Relaxed structures: Zr3Pd4Sb4

In Zr3Pd4Sb4, every Sb atom was replaced by P or As. Each began in the structure of Zr3Pd4Sb4, and the atoms and the lattice relaxed within its symmetry.

Zr3Pd4Sb4 (I-42m), relaxed in MS1 (VASP):
{"group": "I-42m", "cell": {"a": 6.314, "c": 12.468}, "sites": [["Pd", "8i", 0.2411, 0.2411, 0.8716], ["Sb", "4c", 0, 0.5, 0], ["Sb", "4e", 0, 0, 0.2606], ["Zr", "2a", 0, 0, 0], ["Zr", "4d", 0, 0.5, 0.25]]}

Zr3Pd4Sb4 (I-42m), relaxed in rev-vdW-DF2 (CP2K):
{"group": "I-42m", "cell": {"a": 6.395, "c": 12.572}, "sites": [["Pd", "8i", 0.238, 0.238, 0.8709], ["Sb", "4c", 0, 0.5, 0], ["Sb", "4e", 0, 0, 0.2634], ["Zr", "2a", 0, 0, 0], ["Zr", "4d", 0, 0.5, 0.25]]}

Zr3Pd4P4 (I-42m), unstable to distortion according to a learned potential, relaxed in MS1 (VASP):
{"group": "I-42m", "cell": {"a": 5.74, "c": 11.504}, "sites": [["P", "4c", 0, 0.5, 0], ["P", "4e", 0, 0, 0.2336], ["Pd", "8i", 0.1714, 0.1714, 0.405], ["Zr", "2a", 0, 0, 0], ["Zr", "4d", 0, 0.5, 0.25]]}

Zr3Pd4P4 (I-42m), unstable to distortion according to a learned potential, relaxed in HSE06 (our DFT code):
{"group": "I-42m", "cell": {"a": 5.732, "c": 11.497}, "sites": [["P", "4c", 0, 0.5, 0], ["P", "4e", 0, 0, 0.2322], ["Pd", "8i", 0.172, 0.172, 0.4038], ["Zr", "2a", 0, 0, 0], ["Zr", "4d", 0, 0.5, 0.25]]}

Zr3Pd4P4 (I-42m), unstable to distortion according to a learned potential, relaxed in rev-vdW-DF2 (CP2K):
{"group": "I-42m", "cell": {"a": 5.744, "c": 11.588}, "sites": [["P", "4c", 0, 0.5, 0], ["P", "4e", 0, 0, 0.2301], ["Pd", "8i", 0.1703, 0.1703, 0.4038], ["Zr", "2a", 0, 0, 0], ["Zr", "4d", 0, 0.5, 0.25]]}

Zr3Pd4As4 (I-42m), relaxed in MS1 (VASP):
{"group": "I-42m", "cell": {"a": 6.078, "c": 11.958}, "sites": [["As", "4c", 0, 0.5, 0], ["As", "4e", 0, 0, 0.2535], ["Pd", "8i", 0.249, 0.249, 0.3746], ["Zr", "2a", 0, 0, 0], ["Zr", "4d", 0, 0.5, 0.25]]}

Zr3Pd4As4 (I-42m), relaxed in rev-vdW-DF2 (CP2K):
{"group": "I-42m", "cell": {"a": 6.136, "c": 12.024}, "sites": [["As", "4c", 0, 0.5, 0], ["As", "4e", 0, 0, 0.2539], ["Pd", "8i", 0.2497, 0.2497, 0.8742], ["Zr", "2a", 0, 0, 0], ["Zr", "4d", 0, 0.5, 0.25]]}

Zr3Pd4As4 (I-42m), held on the lattice of Zr3Pd4Sb4, relaxed in MS1 (VASP):
{"group": "I-42m", "cell": {"a": 6.314, "c": 12.468}, "sites": [["As", "4c", 0, 0.5, 0], ["As", "4e", 0, 0, 0.2523], ["Pd", "8i", 0.2427, 0.2427, 0.8707], ["Zr", "2a", 0, 0, 0], ["Zr", "4d", 0, 0.5, 0.25]]}

Zr3Pd4As4 (I-42m), held on the lattice of Zr3Pd4Sb4, relaxed in HSE06 (our DFT code):
{"group": "I-42m", "cell": {"a": 6.321, "c": 12.473}, "sites": [["As", "4c", 0, 0.5, 0], ["As", "4e", 0, 0, 0.2505], ["Pd", "8i", 0.2441, 0.2441, 0.8706], ["Zr", "2a", 0, 0, 0], ["Zr", "4d", 0, 0.5, 0.25]]}

Zr3Pd4As4 (I-42m), held on the lattice of Zr3Pd4Sb4, relaxed in rev-vdW-DF2 (CP2K):
{"group": "I-42m", "cell": {"a": 6.395, "c": 12.572}, "sites": [["As", "4c", 0, 0.5, 0], ["As", "4e", 0, 0, 0.2538], ["Pd", "8i", 0.2413, 0.2413, 0.8701], ["Zr", "2a", 0, 0, 0], ["Zr", "4d", 0, 0.5, 0.25]]}
